Relaxed structures: TaNbW6

Biaxial strain was applied to TaNbW6 in the (001) plane. Positive strain is tensile. The atoms and the rest of the lattice relaxed, so that the only stress is the imposed one.

TaNbW6 (P4/mmm), +1% biaxial strain in the (001) plane, relaxed in r2SCAN (VASP):
{"group": "P4/mmm", "cell": {"a": 4.572, "c": 6.339}, "sites": [["Nb", "1d", 0.5, 0.5, 0.5], ["Ta", "1a", 0, 0, 0], ["W", "1b", 0, 0, 0.5], ["W", "1c", 0.5, 0.5, 0], ["W", "4i", 0, 0.5, 0.2503]]}

TaNbW6 (P4/mmm), +1% biaxial strain in the (001) plane, relaxed in PBEsol (Quantum ESPRESSO):
{"group": "P4/mmm", "cell": {"a": 4.541, "c": 6.294}, "sites": [["Nb", "1d", 0.5, 0.5, 0.5], ["Ta", "1a", 0, 0, 0], ["W", "1b", 0, 0, 0.5], ["W", "1c", 0.5, 0.5, 0], ["W", "4i", 0, 0.5, 0.2504]]}

TaNbW6 (P4/mmm), +2% biaxial strain in the (001) plane, relaxed in r2SCAN (VASP):
{"group": "P4/mmm", "cell": {"a": 4.617, "c": 6.298}, "sites": [["Nb", "1d", 0.5, 0.5, 0.5], ["Ta", "1a", 0, 0, 0], ["W", "1b", 0, 0, 0.5], ["W", "1c", 0.5, 0.5, 0], ["W", "4i", 0, 0.5, 0.2503]]}

TaNbW6 (P4/mmm), +2% biaxial strain in the (001) plane, relaxed in PBEsol (Quantum ESPRESSO):
{"group": "P4/mmm", "cell": {"a": 4.586, "c": 6.253}, "sites": [["Nb", "1d", 0.5, 0.5, 0.5], ["Ta", "1a", 0, 0, 0], ["W", "1b", 0, 0, 0.5], ["W", "1c", 0.5, 0.5, 0], ["W", "4i", 0, 0.5, 0.2503]]}

TaNbW6 (P4/mmm), +3% biaxial strain in the (001) plane, relaxed in r2SCAN (VASP):
{"group": "P4/mmm", "cell": {"a": 4.663, "c": 6.254}, "sites": [["Nb", "1d", 0.5, 0.5, 0.5], ["Ta", "1a", 0, 0, 0], ["W", "1b", 0, 0, 0.5], ["W", "1c", 0.5, 0.5, 0], ["W", "4i", 0, 0.5, 0.2502]]}

TaNbW6 (P4/mmm), +3% biaxial strain in the (001) plane, relaxed in PBEsol (Quantum ESPRESSO):
{"group": "P4/mmm", "cell": {"a": 4.631, "c": 6.212}, "sites": [["Nb", "1d", 0.5, 0.5, 0.5], ["Ta", "1a", 0, 0, 0], ["W", "1b", 0, 0, 0.5], ["W", "1c", 0.5, 0.5, 0], ["W", "4i", 0, 0.5, 0.2503]]}

TaNbW6 (P4/mmm), +3% biaxial strain in the (001) plane, other dimensions held, relaxed in r2SCAN (VASP):
{"group": "P4/mmm", "cell": {"a": 4.663, "c": 6.386}, "sites": [["Nb", "1d", 0.5, 0.5, 0.5], ["Ta", "1a", 0, 0, 0], ["W", "1b", 0, 0, 0.5], ["W", "1c", 0.5, 0.5, 0], ["W", "4i", 0, 0.5, 0.2502]]}

TaNbW6 (P4/mmm), +3% biaxial strain in the (001) plane, other dimensions held, relaxed in PBEsol (Quantum ESPRESSO):
{"group": "P4/mmm", "cell": {"a": 4.631, "c": 6.344}, "sites": [["Nb", "1d", 0.5, 0.5, 0.5], ["Ta", "1a", 0, 0, 0], ["W", "1b", 0, 0, 0.5], ["W", "1c", 0.5, 0.5, 0], ["W", "4i", 0, 0.5, 0.2502]]}
